Relaxed structures: BaZrO3

The amount of P in BaZrO3 was varied, by putting it in place of one O atom in cells of 40, 20 and 10 atoms. In each cell the atoms and the lattice relaxed.

BaZrO3 (Pm-3m), relaxed in WC (Quantum ESPRESSO):
{"group": "Pm-3m", "cell": {"a": 4.187}, "sites": [["Ba", "1a", 0, 0, 0], ["O", "3c", 0, 0.5, 0.5], ["Zr", "1b", 0.5, 0.5, 0.5]]}

P substituting for O in BaZrO3 (Pm-3m), 4.17% P, spin-polarized, relaxed in PBEsol (our DFT code):
40
Lattice="8.5782 0.0002 0 0.0002 8.3316 0.0001 0 0.0001 8.3967" pbc="T T T"
O 4.292 1.386 2.092
Zr 2.426 2.101 2.092
Zr 6.158 2.1 2.092
P 0.003 2.266 2.094
O 2.567 4.144 2.092
O 6.015 4.144 2.092
O 0.001 5.946 2.092
Zr 2.157 6.272 2.092
Zr 6.429 6.271 2.093
O 4.291 6.488 2.093
O 1.86 8.302 2.093
O 6.722 8.302 2.093
O 2.409 2.077 4.21
O 6.174 2.077 4.21
O 2.116 6.228 4.197
O 6.466 6.227 4.197
Ba 0.003 8.324 4.214
Ba 4.292 4.232 4.278
Ba 0.004 4.287 4.326
Ba 4.293 8.308 4.281
O 2.232 0.007 6.29
O 6.353 0.007 6.29
O 0.002 2.019 6.29
Zr 2.188 2.106 6.29
Zr 6.398 2.106 6.291
O 4.292 2.243 6.292
O 2.019 4.193 6.291
O 6.567 4.193 6.291
O 4.292 6.173 6.291
Zr 2.143 6.279 6.291
Zr 6.441 6.279 6.291
O 0.003 6.36 6.291
Ba 4.292 4.232 8.303
Ba 0.004 4.286 8.256
Ba 4.293 8.308 8.3
O 2.408 2.076 8.371
O 6.176 2.076 8.371
O 2.116 6.228 8.385
O 6.466 6.228 8.384
Ba 0.003 8.325 8.368

P substituting for O in BaZrO3 (Pm-3m), 4.17% P, spin-polarized, relaxed in r2SCAN (our DFT code):
40
Lattice="8.6572 0.0002 0 0.0002 8.3872 0.0001 0 0.0001 8.4404" pbc="T T T"
O 4.331 1.481 2.103
Zr 2.438 2.119 2.103
Zr 6.224 2.119 2.103
P 0.003 2.259 2.105
O 2.551 4.171 2.103
O 6.109 4.171 2.103
O -0.001 6.029 2.103
Zr 2.181 6.315 2.103
Zr 6.489 6.314 2.104
O 4.329 6.499 2.104
O 1.934 8.353 2.104
O 6.726 8.353 2.103
O 2.416 2.097 4.234
O 6.247 2.096 4.234
O 2.141 6.273 4.221
O 6.52 6.273 4.221
Ba 0.004 8.368 4.249
Ba 4.332 4.258 4.294
Ba 4.333 8.365 4.288
Ba 0.004 4.307 4.35
O 2.217 0.003 6.323
O 6.446 0.003 6.323
O 0.002 2.057 6.323
Zr 2.212 2.115 6.323
Zr 6.454 2.115 6.323
O 4.331 2.204 6.325
O 2.074 4.218 6.324
O 6.589 4.218 6.324
O 4.331 6.24 6.324
Zr 2.168 6.318 6.324
Zr 6.496 6.318 6.324
O 0.003 6.37 6.324
Ba 0.004 4.306 8.298
O 2.414 2.096 8.413
O 6.249 2.096 8.413
Ba 4.332 4.258 8.353
O 2.142 6.273 8.426
O 6.52 6.273 8.426
Ba 0.004 8.369 8.4
Ba 4.333 8.365 8.358

P substituting for O in BaZrO3 (Pm-3m), 4.17% P, spin-polarized, relaxed in HSE06 (our DFT code):
40
Lattice="8.6469 0.0007 -0.0001 0.0007 8.3563 0 -0.0001 0 8.4107" pbc="T T T"
O 4.326 1.493 2.095
Zr 2.435 2.109 2.096
Zr 6.216 2.109 2.096
P 0.002 2.263 2.097
O 2.552 4.154 2.096
O 6.096 4.153 2.096
O 0 6.01 2.096
Zr 2.18 6.289 2.096
Zr 6.484 6.287 2.096
O 4.322 6.476 2.096
O 1.936 8.322 2.097
O 6.713 8.32 2.097
O 2.405 2.087 4.219
O 6.246 2.087 4.22
O 6.51 6.249 4.206
O 2.139 6.25 4.206
Ba 0.007 8.343 4.227
Ba 4.329 4.242 4.277
Ba 0.007 4.291 4.339
Ba 4.33 8.334 4.27
O 2.219 0.001 6.301
O 6.43 0.002 6.301
O 0.001 2.048 6.301
Zr 2.214 2.106 6.301
Zr 6.448 2.105 6.301
O 4.324 2.192 6.302
O 2.073 4.203 6.301
O 6.578 4.202 6.301
O 4.324 6.216 6.301
O 0 6.346 6.302
Zr 2.17 6.294 6.301
Zr 6.492 6.294 6.301
Ba 4.329 4.242 8.326
Ba 0.007 4.291 8.264
Ba 4.33 8.334 8.331
O 2.403 2.086 8.384
O 6.247 2.086 8.383
O 6.509 6.249 8.396
O 2.139 6.251 8.396
Ba 0.007 8.344 8.376

P substituting for O in BaZrO3 (Pm-3m), 8.33% P, spin-polarized, relaxed in PBEsol (our DFT code):
{"group": "I4mm", "cell": {"a": 8.327, "c": 9.111}, "sites": [["Ba", "8c", 0.2411, 0.2411, 0.2405], ["O", "2a", 0, 0, 0.2512], ["O", "4b", 0, 0.5, 0.2627], ["O", "8d", 0, 0.2503, 0.4828], ["O", "8d", 0, 0.2524, 0.0307], ["P", "2a", 0, 0, 0.7522], ["Zr", "2a", 0, 0, 0.0249], ["Zr", "2a", 0, 0, 0.4755], ["Zr", "4b", 0, 0.5, 0.4861]]}

P substituting for O in BaZrO3 (Pm-3m), 8.33% P, spin-polarized, relaxed in r2SCAN (our DFT code):
{"group": "I4mm", "cell": {"a": 8.381, "c": 9.18}, "sites": [["Ba", "8c", 0.241, 0.241, 0.2415], ["O", "2a", 0, 0, 0.2513], ["O", "4b", 0, 0.5, 0.2641], ["O", "8d", 0, 0.2502, 0.4828], ["O", "8d", 0, 0.2523, 0.0291], ["P", "2a", 0, 0, 0.7524], ["Zr", "2a", 0, 0, 0.0252], ["Zr", "2a", 0, 0, 0.4757], ["Zr", "4b", 0, 0.5, 0.4855]]}

P substituting for O in BaZrO3 (Pm-3m), 16.7% P, relaxed in PBEsol (our DFT code):
10
Lattice="4.6996 0.0091 4.1562 0 4.1719 4.1653 -4.6996 0.0091 4.1562" pbc="T T T"
P 0.016 2.284 2.343
Ba -4.683 0.205 4.36
O 0.016 1.911 6.04
Zr -2.112 2.065 6.216
Zr 2.145 2.065 6.216
O -2.097 4.146 6.175
O 2.13 4.146 6.175
O -2.049 2.045 8.29
O 2.082 2.045 8.29
Ba 0.016 4.1 8.298

P substituting for O in BaZrO3 (Pm-3m), 16.7% P, relaxed in WC (Quantum ESPRESSO):
10
Lattice="4.7049 0.0097 4.163 0 4.1819 4.1727 -4.7049 0.0097 4.163" pbc="T T T"
P 0.016 2.29 2.358
Ba -4.688 0.209 4.371
O 0.016 1.914 6.044
Zr -2.114 2.07 6.223
Zr 2.147 2.07 6.223
O -2.097 4.157 6.183
O 2.13 4.157 6.183
O -2.041 2.053 8.304
O 2.073 2.053 8.304
Ba 0.016 4.104 8.315
